Relaxed structures: GeBiSbS4

In GeBiSbS4, one Sb atom in 4 was replaced by Sn or Pb. All runs used one cell of 28 atoms, in which the atoms and the lattice relaxed.

GeBiSbS4 (R3m), relaxed in rev-vdW-DF2 (VASP):
{"group": "R3m", "cell": {"a": 3.913, "c": 37.692}, "sites": [["Bi", "3a", 0, 0, 0.0021], ["Ge", "3a", 0, 0, 0.4341], ["S", "3a", 0, 0, 0.1316], ["S", "3a", 0, 0, 0.2861], ["S", "3a", 0, 0, 0.7104], ["S", "3a", 0, 0, 0.8656], ["Sb", "3a", 0, 0, 0.5701]]}

GeBiSbS4 (R3m), relaxed in r2SCAN+rVV10 (VASP):
{"group": "R3m", "cell": {"a": 3.883, "c": 38.371}, "sites": [["Bi", "3a", 0, 0, 0.9981], ["Ge", "3a", 0, 0, 0.5665], ["S", "3a", 0, 0, 0.132], ["S", "3a", 0, 0, 0.291], ["S", "3a", 0, 0, 0.7137], ["S", "3a", 0, 0, 0.8701], ["Sb", "3a", 0, 0, 0.4286]]}

GeBiSbS4 (R3m), relaxed in LDA (CP2K):
{"group": "R3m", "cell": {"a": 3.851, "c": 36.194}, "sites": [["Bi", "3a", 0, 0, 0.9967], ["Ge", "3a", 0, 0, 0.5662], ["S", "3a", 0, 0, 0.1377], ["S", "3a", 0, 0, 0.2861], ["S", "3a", 0, 0, 0.7141], ["S", "3a", 0, 0, 0.8677], ["Sb", "3a", 0, 0, 0.4314]]}

Sn substituting for Sb in GeBiSbS4 (R3m), 1 in 4, relaxed in rev-vdW-DF2 (VASP):
{"group": "R3m", "cell": {"a": 7.793, "c": 37.868}, "sites": [["Bi", "3a", 0, 0, 0.5013], ["Bi", "9b", 0.0004, 0.5002, 0.5024], ["Ge", "3a", 0, 0, 0.933], ["Ge", "9b", 0.0005, 0.5003, 0.9335], ["S", "3a", 0, 0, 0.2111], ["S", "3a", 0, 0, 0.3649], ["S", "3a", 0, 0, 0.631], ["S", "3a", 0, 0, 0.7861], ["S", "9b", 0.0107, 0.5053, 0.3651], ["S", "9b", 0.167, 0.334, 0.9646], ["S", "9b", 0.1672, 0.3343, 0.1212], ["S", "9b", 0.1672, 0.3345, 0.5448], ["Sb", "9b", 0.1686, 0.3373, 0.4024], ["Sn", "3a", 0, 0, 0.071]]}

Sn substituting for Sb in GeBiSbS4 (R3m), 1 in 4, relaxed in r2SCAN+rVV10 (VASP):
{"group": "R3m", "cell": {"a": 7.744, "c": 38.237}, "sites": [["Bi", "3a", 0, 0, 0.4988], ["Bi", "9b", 0.1669, 0.3338, 0.8311], ["Ge", "3a", 0, 0, 0.0676], ["Ge", "9b", 0.1667, 0.3335, 0.4002], ["S", "3a", 0, 0, 0.2139], ["S", "3a", 0, 0, 0.3701], ["S", "3a", 0, 0, 0.6337], ["S", "3a", 0, 0, 0.7899], ["S", "9b", 0.0002, 0.5001, 0.3701], ["S", "9b", 0.0009, 0.5004, 0.7896], ["S", "9b", 0.1667, 0.3334, 0.5453], ["S", "9b", 0.1718, 0.3437, 0.9664], ["Sb", "9b", 0.0042, 0.5021, 0.9302], ["Sn", "3a", 0, 0, 0.9272]]}

Sn substituting for Sb in GeBiSbS4 (R3m), 1 in 4, relaxed in LDA (CP2K):
{"group": "R3m", "cell": {"a": 7.666, "c": 36.264}, "sites": [["Bi", "3a", 0, 0, 0.4985], ["Bi", "9b", 0.1669, 0.3338, 0.8298], ["Ge", "3a", 0, 0, 0.0666], ["Ge", "9b", 0.001, 0.5005, 0.0664], ["S", "3a", 0, 0, 0.2143], ["S", "3a", 0, 0, 0.3677], ["S", "3a", 0, 0, 0.6389], ["S", "3a", 0, 0, 0.7854], ["S", "9b", 0, 0.5, 0.7853], ["S", "9b", 0.0001, 0.5001, 0.3675], ["S", "9b", 0.1671, 0.3342, 0.5464], ["S", "9b", 0.1693, 0.3386, 0.9715], ["Sb", "9b", 0.0027, 0.5013, 0.9325], ["Sn", "3a", 0, 0, 0.931]]}

Pb substituting for Sb in GeBiSbS4 (R3m), 1 in 4, relaxed in rev-vdW-DF2 (VASP):
{"group": "R3m", "cell": {"a": 7.814, "c": 37.978}, "sites": [["Bi", "3a", 0, 0, 0.4968], ["Bi", "9b", 0.1668, 0.3335, 0.8312], ["Ge", "3a", 0, 0, 0.0667], ["Ge", "9b", 0.1671, 0.3342, 0.4004], ["Pb", "3a", 0, 0, 0.9284], ["S", "3a", 0, 0, 0.2139], ["S", "3a", 0, 0, 0.3704], ["S", "3a", 0, 0, 0.6352], ["S", "3a", 0, 0, 0.7893], ["S", "9b", 0.0003, 0.5001, 0.3689], ["S", "9b", 0.0024, 0.5012, 0.7883], ["S", "9b", 0.0044, 0.5022, 0.2109], ["S", "9b", 0.177, 0.3541, 0.9687], ["Sb", "9b", 0.006, 0.503, 0.9313]]}

Pb substituting for Sb in GeBiSbS4 (R3m), 1 in 4, relaxed in r2SCAN+rVV10 (VASP):
{"group": "R3m", "cell": {"a": 7.768, "c": 38.344}, "sites": [["Bi", "3a", 0, 0, 0.4963], ["Bi", "9b", 0.1668, 0.3336, 0.8314], ["Ge", "3a", 0, 0, 0.067], ["Ge", "9b", 0.1668, 0.3336, 0.401], ["Pb", "3a", 0, 0, 0.9266], ["S", "3a", 0, 0, 0.2143], ["S", "3a", 0, 0, 0.3718], ["S", "3a", 0, 0, 0.6342], ["S", "3a", 0, 0, 0.7905], ["S", "9b", 0.0022, 0.5011, 0.7889], ["S", "9b", 0.0037, 0.5018, 0.2103], ["S", "9b", 0.167, 0.334, 0.7036], ["S", "9b", 0.1775, 0.355, 0.9671], ["Sb", "9b", 0.0068, 0.5034, 0.9308]]}

Pb substituting for Sb in GeBiSbS4 (R3m), 1 in 4, relaxed in LDA (CP2K):
{"group": "R3m", "cell": {"a": 7.685, "c": 36.343}, "sites": [["Bi", "3a", 0, 0, 0.5035], ["Bi", "9b", 0.0003, 0.5002, 0.5032], ["Ge", "3a", 0, 0, 0.934], ["Ge", "9b", 0.1669, 0.3338, 0.2666], ["Pb", "3a", 0, 0, 0.0696], ["S", "3a", 0, 0, 0.2141], ["S", "3a", 0, 0, 0.3608], ["S", "3a", 0, 0, 0.631], ["S", "3a", 0, 0, 0.7856], ["S", "9b", 0.0002, 0.5001, 0.6326], ["S", "9b", 0.0141, 0.507, 0.3614], ["S", "9b", 0.1675, 0.3351, 0.5482], ["S", "9b", 0.1685, 0.337, 0.1215], ["Sb", "9b", 0.1688, 0.3375, 0.4003]]}
